Orthorhombic TaNb3Ir5 from first principles

TaNb3Ir5 was built from Ta4Ir5 (I4/mmm) by replacing 75% of the Ta by Nb in an ordered pattern.

r2SCAN: meta-GGA DFT (our DFT code), gave the structure
HSE06: hybrid DFT (our DFT code), relaxed for itself
PBEsol: plane-wave DFT (our DFT code), relaxed for itself
MACE-MPA-0: machine-learned potential, relaxed for itself

Computing times, on virtual CPUs of a shared AMD EPYC server
Method | k-points | One run
r2SCAN (our DFT code) | 9×9×9 | 3.5 min on 1 CPU
r2SCAN (VASP) | 9×9×9 | not given
PBEsol (our DFT code) | 9×9×9 | 2.3 min on 1 CPU
TM (VASP) | 9×9×9 | not given
r2SCAN+SOC (our DFT code) | 9×9×9 | 3.7 min on 4 CPUs
HSE06 (our DFT code) | 9×9×9 | 97 s on 16 CPUs
MACE-MPA-0 | n/a | under 1 s on 1 CPU
PBEsol+DMFT (w2dynamics) | 10×10×10 | not given
One run is the wall time to compute the 9-atom cell from scratch, at fixed geometry with those k-points, plus any analysis of its bands, orbitals and charges, which differs between methods. DMFT's k-points and times are for primitive cells, which can have fewer atoms, and one run covers its bands and all the iterations of its loop.

HSE06 tends to make a metal's bands too wide and its moments too large, so a GGA is often nearer to measurement. The density of states is a broadened average over interpolated bands, and can be 20% or more from the value at the Fermi level itself.

data_TaNb3Ir5
_symmetry_space_group_name_H-M 'Imm2'
_symmetry_Int_Tables_number 44
_cell_length_a 3.922
_cell_length_b 8.687
_cell_length_c 8.372
_cell_angle_alpha 90
_cell_angle_beta 90
_cell_angle_gamma 90
loop_
_atom_site_label
_atom_site_fract_x
_atom_site_fract_y
_atom_site_fract_z
Nb1 0 0 0.6773
Ta1 0 0 0.3197
Nb2 0 0.3072 0.9999
Ir1 0 0 0.9998
Ir2 0 0.3414 0.6715
Ir3 0 0.3411 0.3302

At 0 K, MACE-MPA-0 finds no imaginary vibration in a supercell of 72 atoms.

Property | Method and value
Formation energy (eV/atom) | r2SCAN gives −0.576, HSE06 gives −0.677, PBEsol gives −0.512, MACE-MPA-0 gives −0.498
Volume per atom (Å³) | r2SCAN gives 15.85, HSE06 gives 15.67, PBEsol gives 15.57, MACE-MPA-0 gives 15.97
Bulk modulus (GPa) | MACE-MPA-0 gives 270
Density of states within 0.4 eV of E_F (states/eV per atom) | r2SCAN gives 0.58, HSE06 gives 0.38, PBEsol gives 0.69

It has no band gap in r2SCAN, and the states at the Fermi level are mainly Nb d and Ir d. It has none in HSE06 either. Dynamical mean-field theory (PBEsol+DMFT in w2dynamics; U = 3 eV and J = 0.48 eV on Nb d) describes the paramagnet at 600 K. Such results depend on U and J. The paramagnet is a Fermi liquid. It has a mass enhancement of 1.0 and no large unscreened d moment.